Relaxed structures: Cr2S3

A uniaxial stress strained Cr2S3 along [0001]. Positive strain is tensile. The atoms and the rest of the lattice relaxed, so that the only stress is the imposed one.

Cr2S3 (R-3), spin-polarized, relaxed in LDA:
{"group": "R-3", "cell": {"a": 5.673, "c": 15.959}, "sites": [["Cr", "3a", 0, 0, 0], ["Cr", "3b", 0, 0, 0.5], ["Cr", "6c", 0, 0, 0.3318], ["S", "18f", 0.0005, 0.6682, 0.7511]]}

Cr2S3 (R-3), +0.8% uniaxial strain along [0001], spin-polarized, relaxed in LDA:
{"group": "R-3", "cell": {"a": 5.661, "c": 16.086}, "sites": [["Cr", "3a", 0, 0, 0], ["Cr", "3b", 0, 0, 0.5], ["Cr", "6c", 0, 0, 0.3318], ["S", "18f", 0, 0.6677, 0.2491]]}

Cr2S3 (R-3), +1.6% uniaxial strain along [0001], spin-polarized, relaxed in LDA:
{"group": "R-3", "cell": {"a": 5.647, "c": 16.214}, "sites": [["Cr", "3a", 0, 0, 0], ["Cr", "3b", 0, 0, 0.5], ["Cr", "6c", 0, 0, 0.3318], ["S", "18f", 0.0005, 0.6677, 0.2494]]}

Cr2S3 (R-3), +2.4% uniaxial strain along [0001], spin-polarized, relaxed in LDA:
{"group": "R-3", "cell": {"a": 5.634, "c": 16.342}, "sites": [["Cr", "3a", 0, 0, 0], ["Cr", "3b", 0, 0, 0.5], ["Cr", "6c", 0, 0, 0.3318], ["S", "18f", 0, 0.6657, 0.9163]]}

Cr2S3 (R-3), +2.4% uniaxial strain along [0001], other dimensions held, spin-polarized, relaxed in LDA:
{"group": "R-3", "cell": {"a": 5.673, "c": 16.342}, "sites": [["Cr", "3a", 0, 0, 0], ["Cr", "3b", 0, 0, 0.5], ["Cr", "6c", 0, 0, 0.3315], ["S", "18f", 0.0005, 0.3319, 0.4166]]}
